Relaxed structures: Ba2HfNbO6

In Ba2HfNbO6, one O atom in 18 was replaced by F, P or Se. All runs used one cell of 30 atoms, in which the atoms and the lattice relaxed.

Ba2HfNbO6 (I4/mmm), relaxed in r2SCAN:
{"group": "I4/mmm", "cell": {"a": 5.853, "c": 8.273}, "sites": [["Ba", "4d", 0, 0.5, 0.25], ["Hf", "2a", 0, 0, 0], ["Nb", "2b", 0, 0, 0.5], ["O", "4e", 0, 0, 0.2533], ["O", "8h", 0.2469, 0.2469, 0.5]]}

Ba2HfNbO6 (I4/mmm), relaxed in PBEsol:
{"group": "I4/mmm", "cell": {"a": 5.819, "c": 8.226}, "sites": [["Ba", "4d", 0, 0.5, 0.25], ["Hf", "2a", 0, 0, 0], ["Nb", "2b", 0, 0, 0.5], ["O", "4e", 0, 0, 0.2535], ["O", "8h", 0.2466, 0.2466, 0.5]]}

Ba2HfNbO6 (I4/mmm), relaxed in HSE06:
{"group": "I4/mmm", "cell": {"a": 5.837, "c": 8.248}, "sites": [["Ba", "4d", 0, 0.5, 0.25], ["Hf", "2a", 0, 0, 0], ["Nb", "2b", 0, 0, 0.5], ["O", "4e", 0, 0, 0.2541], ["O", "8h", 0.2461, 0.2461, 0.5]]}

F substituting for O in Ba2HfNbO6 (I4/mmm), 1 in 18, relaxed in r2SCAN:
{"group": "Fmm2", "cell": {"a": 8.277, "b": 24.836, "c": 8.344}, "sites": [["Ba", "8b", 0.25, 0.25, 0.4166], ["Ba", "16e", 0.2489, 0.0864, 0.4161], ["F", "4a", 0, 0, 0.9163], ["Hf", "4a", 0, 0, 0.6539], ["Hf", "8c", 0, 0.167, 0.166], ["Nb", "4a", 0, 0, 0.1792], ["Nb", "8c", 0, 0.1669, 0.6671], ["O", "4a", 0, 0, 0.4153], ["O", "8c", 0, 0.0821, 0.1648], ["O", "8c", 0, 0.0835, 0.6696], ["O", "8c", 0, 0.1658, 0.4193], ["O", "8c", 0, 0.1667, 0.9142], ["O", "8c", 0, 0.249, 0.6669], ["O", "8d", 0.2479, 0, 0.1677], ["O", "16e", 0.2474, 0.1664, 0.6667]]}

F substituting for O in Ba2HfNbO6 (I4/mmm), 1 in 18, relaxed in PBEsol:
{"group": "Fmm2", "cell": {"a": 8.23, "b": 24.695, "c": 8.287}, "sites": [["Ba", "8b", 0.25, 0.25, 0.4165], ["Ba", "16e", 0.2483, 0.0867, 0.4161], ["F", "4a", 0, 0, 0.9173], ["Hf", "4a", 0, 0, 0.6548], ["Hf", "8c", 0, 0.167, 0.1659], ["Nb", "4a", 0, 0, 0.1792], ["Nb", "8c", 0, 0.1669, 0.6671], ["O", "4a", 0, 0, 0.4147], ["O", "8c", 0, 0.0819, 0.1646], ["O", "8c", 0, 0.0837, 0.6697], ["O", "8c", 0, 0.1657, 0.4196], ["O", "8c", 0, 0.1667, 0.9137], ["O", "8c", 0, 0.2489, 0.6668], ["O", "8d", 0.2472, 0, 0.1675], ["O", "16e", 0.247, 0.1664, 0.6666]]}

P substituting for O in Ba2HfNbO6 (I4/mmm), 1 in 18, relaxed in r2SCAN:
30
Lattice="4.2998 0 4.1459 4.3035 0 -4.1497 -4.3016 12.4125 0.0019" pbc="T T T"
Hf -0.001 12.408 -4.117
O 4.593 4.144 -2.152
O -0.015 8.316 -2.08
Ba 2.101 1.926 -2.008
Ba 2.101 6.361 -2.008
Ba 2.132 10.359 -2.047
O -0.028 12.374 -2.024
O 2.115 4.144 -0.396
O 6.408 0.02 0.009
O 0.186 2.049 0.014
O 4.115 1.983 -0.007
Hf 4.088 4.144 0.033
O 0.186 6.239 0.014
O 4.115 6.304 -0.007
O -2.195 8.268 0.013
Hf -0.003 8.292 0.03
Nb 4.259 8.296 0.021
O 2.16 8.408 0.035
O 4.287 10.315 0.02
O -0.015 10.385 0.022
O -2.142 12.292 0.037
Nb -0.043 12.404 0.023
Nb 0.129 4.144 0.065
P 6.478 4.144 0.137
O 4.102 4.144 2.032
Ba 2.136 1.994 2.107
Ba 2.136 6.294 2.107
O -0.029 8.326 2.124
Ba 2.13 10.342 2.1
O -0.016 12.384 2.068

P substituting for O in Ba2HfNbO6 (I4/mmm), 1 in 18, relaxed in PBEsol:
30
Lattice="4.2622 0 4.1197 4.2654 0 -4.1231 -4.2638 12.3547 0.0017" pbc="T T T"
Hf 0.002 12.35 -4.087
O 4.607 4.125 -2.14
O -0.013 8.276 -2.065
Ba 2.084 1.9 -1.995
Ba 2.084 6.35 -1.995
Ba 2.114 10.315 -2.029
O -0.03 12.317 -2.005
O 2.089 4.125 -0.492
O 6.345 0.022 0.01
O 0.193 2.048 0.012
O 4.072 1.981 -0.01
Nb 0.143 4.125 0.047
Hf 4.042 4.125 0.015
O 0.193 6.201 0.012
O 4.072 6.269 -0.01
O -2.182 8.227 0.013
Hf 0 8.254 0.034
Nb 4.221 8.258 0.025
O 2.144 8.374 0.041
O -0.014 10.336 0.025
O 4.25 10.268 0.023
O -2.119 12.23 0.042
Nb -0.043 12.346 0.026
P 6.419 4.125 0.185
O 4.009 4.125 2.019
Ba 2.118 1.997 2.114
Ba 2.118 6.252 2.114
O -0.031 8.287 2.117
Ba 2.112 10.289 2.092
O -0.015 12.328 2.056

P substituting for O in Ba2HfNbO6 (I4/mmm), 1 in 18, relaxed in HSE06:
30
Lattice="4.2936 0 4.1321 4.3013 0 -4.1401 -4.2974 12.3754 0.004" pbc="T T T"
Hf 0.004 12.373 -4.105
O 4.599 4.132 -2.163
O -0.015 8.294 -2.081
Ba 2.096 1.92 -2.004
Ba 2.096 6.343 -2.004
Ba 2.131 10.328 -2.041
O -0.028 12.334 -2.013
O 2.113 4.132 -0.393
O 6.393 0.02 0.005
O 0.186 2.042 0.007
O 4.113 1.962 -0.011
Hf 4.087 4.132 0.038
O 0.186 6.221 0.007
O 4.113 6.301 -0.011
O -2.201 8.243 0.013
Hf 0 8.265 0.032
Nb 4.252 8.27 0.019
O 2.161 8.386 0.034
O 4.281 10.275 0.016
O -0.016 10.363 0.02
O -2.136 12.253 0.038
Nb -0.045 12.369 0.023
Nb 0.134 4.132 0.07
P 6.477 4.132 0.134
O 4.095 4.132 2.026
Ba 2.134 1.988 2.109
Ba 2.134 6.275 2.109
O -0.032 8.304 2.123
Ba 2.127 10.31 2.095
O -0.019 12.344 2.055

Se substituting for O in Ba2HfNbO6 (I4/mmm), 1 in 18, relaxed in r2SCAN:
{"group": "Fmm2", "cell": {"a": 8.253, "b": 24.8, "c": 8.738}, "sites": [["Ba", "8b", 0.25, 0.25, 0.4153], ["Ba", "16e", 0.2438, 0.0897, 0.4142], ["Hf", "4a", 0, 0, 0.6425], ["Hf", "8c", 0, 0.1673, 0.1664], ["Nb", "4a", 0, 0, 0.1927], ["Nb", "8c", 0, 0.1673, 0.6634], ["O", "4a", 0, 0, 0.4165], ["O", "8c", 0, 0.0842, 0.1897], ["O", "8c", 0, 0.0863, 0.6474], ["O", "8c", 0, 0.1658, 0.9141], ["O", "8c", 0, 0.1711, 0.4191], ["O", "8c", 0, 0.2487, 0.6668], ["O", "8d", 0.2455, 0, 0.172], ["O", "16e", 0.247, 0.1678, 0.6656], ["Se", "4a", 0, 0, 0.9203]]}

Se substituting for O in Ba2HfNbO6 (I4/mmm), 1 in 18, relaxed in PBEsol:
{"group": "Fmm2", "cell": {"a": 8.206, "b": 24.654, "c": 8.678}, "sites": [["Ba", "8b", 0.25, 0.25, 0.4152], ["Ba", "16e", 0.2437, 0.0897, 0.4139], ["Hf", "4a", 0, 0, 0.6429], ["Hf", "8c", 0, 0.1672, 0.1664], ["Nb", "4a", 0, 0, 0.1934], ["Nb", "8c", 0, 0.1672, 0.6635], ["O", "4a", 0, 0, 0.4165], ["O", "8c", 0, 0.0839, 0.1902], ["O", "8c", 0, 0.0862, 0.6473], ["O", "8c", 0, 0.1657, 0.9129], ["O", "8c", 0, 0.1712, 0.4194], ["O", "8c", 0, 0.2487, 0.6667], ["O", "8d", 0.2456, 0, 0.1729], ["O", "16e", 0.2467, 0.1677, 0.6655], ["Se", "4a", 0, 0, 0.9208]]}

Se substituting for O in Ba2HfNbO6 (I4/mmm), 1 in 18, relaxed in HSE06:
{"group": "Fmm2", "cell": {"a": 8.22, "b": 24.752, "c": 8.73}, "sites": [["Ba", "8b", 0.25, 0.25, 0.4151], ["Ba", "16e", 0.2439, 0.0899, 0.4136], ["Hf", "4a", 0, 0, 0.6429], ["Hf", "8c", 0, 0.1671, 0.1665], ["Nb", "4a", 0, 0, 0.193], ["Nb", "8c", 0, 0.1673, 0.6631], ["O", "4a", 0, 0, 0.4174], ["O", "8c", 0, 0.0848, 0.19], ["O", "8c", 0, 0.0871, 0.6479], ["O", "8c", 0, 0.166, 0.9127], ["O", "8c", 0, 0.1714, 0.4202], ["O", "8c", 0, 0.2482, 0.6669], ["O", "8d", 0.2441, 0, 0.1726], ["O", "16e", 0.2463, 0.168, 0.6654], ["Se", "4a", 0, 0, 0.9207]]}
